Relaxed structures: WSnS4

In WSnS4, a fraction x of the Sn atoms was replaced by Ti. Every composition used one cell of 12 atoms with 2 of these sites, and the atoms and the lattice relaxed.

WSnS4 (Imma), unstable to distortion according to a learned potential, relaxed in r2SCAN+D3(BJ):
{"group": "Imma", "cell": {"a": 6.729, "b": 7.488, "c": 10.565}, "sites": [["S", "8h", 0, 0.0151, 0.2462], ["S", "8i", 0.2315, 0.25, 0.4742], ["Sn", "4a", 0, 0, 0], ["W", "4c", 0.25, 0.25, 0.25]]}

W2TiSnS8 (C2/m), unstable to distortion according to a learned potential, relaxed in PBEsol:
{"group": "C2/m", "cell": {"a": 11.533, "b": 6.517, "c": 7.408, "beta": 120.8}, "sites": [["S", "4i", 0.2393, 0, 0.73], ["S", "4i", 0.2417, 0.5, 0.7337], ["S", "8j", 0.0107, 0.2377, 0.2786], ["Sn", "2b", 0, 0.5, 0], ["Ti", "2d", 0, 0.5, 0.5], ["W", "4f", 0.25, 0.25, 0.5]]}

W2TiSnS8 (C2/m), unstable to distortion according to a learned potential, relaxed in r2SCAN+D3(BJ):
{"group": "C2/m", "cell": {"a": 11.696, "b": 6.611, "c": 7.36, "beta": 121.56}, "sites": [["S", "4i", 0.2421, 0, 0.7329], ["S", "4i", 0.2428, 0.5, 0.7343], ["S", "8j", 0.011, 0.2406, 0.2758], ["Sn", "2b", 0, 0.5, 0], ["Ti", "2d", 0, 0.5, 0.5], ["W", "4f", 0.25, 0.25, 0.5]]}

WTiS4 (Imma), unstable to distortion according to a learned potential, relaxed in PBEsol:
{"group": "Imma", "cell": {"a": 6.532, "b": 6.865, "c": 9.428}, "sites": [["S", "8h", 0, 0.0071, 0.7557], ["S", "8i", 0.2416, 0.25, 0.9955], ["Ti", "4b", 0, 0, 0.5], ["W", "4c", 0.25, 0.25, 0.25]]}

WTiS4 (Imma), unstable to distortion according to a learned potential, relaxed in r2SCAN+D3(BJ):
{"group": "Imma", "cell": {"a": 6.605, "b": 6.931, "c": 9.548}, "sites": [["S", "8h", 0, 0.0032, 0.7538], ["S", "8i", 0.245, 0.25, 0.9982], ["Ti", "4b", 0, 0, 0.5], ["W", "4c", 0.25, 0.25, 0.25]]}
